Relaxed structures: Ir3Co4Rh

Hydrostatic pressure was applied to Ir3Co4Rh. The atoms and the lattice relaxed at each pressure.

Ir3Co4Rh (P4mm), spin-polarized, relaxed in r2SCAN (VASP):
{"group": "P4mm", "cell": {"a": 2.712, "c": 13.749}, "sites": [["Co", "1a", 0, 0, 0.2466], ["Co", "1b", 0.5, 0.5, 0.1411], ["Co", "1b", 0.5, 0.5, 0.3537], ["Co", "1b", 0.5, 0.5, 0.8857], ["Ir", "1a", 0, 0, 0.0139], ["Ir", "1a", 0, 0, 0.4807], ["Ir", "1a", 0, 0, 0.7586], ["Rh", "1b", 0.5, 0.5, 0.6197]]}

Ir3Co4Rh (P4mm), at 1.5 GPa, spin-polarized, relaxed in r2SCAN (VASP):
{"group": "P4mm", "cell": {"a": 2.707, "c": 13.726}, "sites": [["Co", "1a", 0, 0, 0.2465], ["Co", "1b", 0.5, 0.5, 0.1411], ["Co", "1b", 0.5, 0.5, 0.3537], ["Co", "1b", 0.5, 0.5, 0.8857], ["Ir", "1a", 0, 0, 0.0139], ["Ir", "1a", 0, 0, 0.4807], ["Ir", "1a", 0, 0, 0.7588], ["Rh", "1b", 0.5, 0.5, 0.6197]]}

Ir3Co4Rh (P4mm), at 1.5 GPa, spin-polarized, relaxed in PBEsol (VASP):
{"group": "P4mm", "cell": {"a": 2.629, "c": 14.047}, "sites": [["Co", "1a", 0, 0, 0.2467], ["Co", "1b", 0.5, 0.5, 0.136], ["Co", "1b", 0.5, 0.5, 0.358], ["Co", "1b", 0.5, 0.5, 0.8844], ["Ir", "1a", 0, 0, 0.0099], ["Ir", "1a", 0, 0, 0.4838], ["Ir", "1a", 0, 0, 0.7599], ["Rh", "1b", 0.5, 0.5, 0.6213]]}

Ir3Co4Rh (P4mm), at 3 GPa, spin-polarized, relaxed in r2SCAN (VASP):
{"group": "P4mm", "cell": {"a": 2.702, "c": 13.704}, "sites": [["Co", "1a", 0, 0, 0.2465], ["Co", "1b", 0.5, 0.5, 0.1411], ["Co", "1b", 0.5, 0.5, 0.3536], ["Co", "1b", 0.5, 0.5, 0.8858], ["Ir", "1a", 0, 0, 0.0138], ["Ir", "1a", 0, 0, 0.4806], ["Ir", "1a", 0, 0, 0.7589], ["Rh", "1b", 0.5, 0.5, 0.6197]]}

Ir3Co4Rh (P4mm), at 3 GPa, spin-polarized, relaxed in PBEsol (VASP):
{"group": "P4mm", "cell": {"a": 2.625, "c": 14.018}, "sites": [["Co", "1a", 0, 0, 0.2467], ["Co", "1b", 0.5, 0.5, 0.1361], ["Co", "1b", 0.5, 0.5, 0.3578], ["Co", "1b", 0.5, 0.5, 0.8845], ["Ir", "1a", 0, 0, 0.0101], ["Ir", "1a", 0, 0, 0.4836], ["Ir", "1a", 0, 0, 0.76], ["Rh", "1b", 0.5, 0.5, 0.6213]]}

Ir3Co4Rh (P4mm), at 4.5 GPa, spin-polarized, relaxed in r2SCAN (VASP):
{"group": "P4mm", "cell": {"a": 2.697, "c": 13.683}, "sites": [["Co", "1a", 0, 0, 0.2465], ["Co", "1b", 0.5, 0.5, 0.1411], ["Co", "1b", 0.5, 0.5, 0.3535], ["Co", "1b", 0.5, 0.5, 0.8858], ["Ir", "1a", 0, 0, 0.0138], ["Ir", "1a", 0, 0, 0.4806], ["Ir", "1a", 0, 0, 0.759], ["Rh", "1b", 0.5, 0.5, 0.6198]]}

Ir3Co4Rh (P4mm), at 4.5 GPa, spin-polarized, relaxed in PBEsol (VASP):
{"group": "P4mm", "cell": {"a": 2.621, "c": 13.989}, "sites": [["Co", "1a", 0, 0, 0.2467], ["Co", "1b", 0.5, 0.5, 0.1362], ["Co", "1b", 0.5, 0.5, 0.3577], ["Co", "1b", 0.5, 0.5, 0.8846], ["Ir", "1a", 0, 0, 0.0102], ["Ir", "1a", 0, 0, 0.4834], ["Ir", "1a", 0, 0, 0.76], ["Rh", "1b", 0.5, 0.5, 0.6212]]}

Ir3Co4Rh (P4mm), at 6 GPa, spin-polarized, relaxed in r2SCAN (VASP):
{"group": "P4mm", "cell": {"a": 2.692, "c": 13.663}, "sites": [["Co", "1a", 0, 0, 0.2465], ["Co", "1b", 0.5, 0.5, 0.1412], ["Co", "1b", 0.5, 0.5, 0.3534], ["Co", "1b", 0.5, 0.5, 0.8859], ["Ir", "1a", 0, 0, 0.0138], ["Ir", "1a", 0, 0, 0.4805], ["Ir", "1a", 0, 0, 0.759], ["Rh", "1b", 0.5, 0.5, 0.6198]]}

Ir3Co4Rh (P4mm), at 6 GPa, spin-polarized, relaxed in PBEsol (VASP):
{"group": "P4mm", "cell": {"a": 2.618, "c": 13.961}, "sites": [["Co", "1a", 0, 0, 0.2467], ["Co", "1b", 0.5, 0.5, 0.1363], ["Co", "1b", 0.5, 0.5, 0.3575], ["Co", "1b", 0.5, 0.5, 0.8847], ["Ir", "1a", 0, 0, 0.0103], ["Ir", "1a", 0, 0, 0.4832], ["Ir", "1a", 0, 0, 0.7601], ["Rh", "1b", 0.5, 0.5, 0.6212]]}
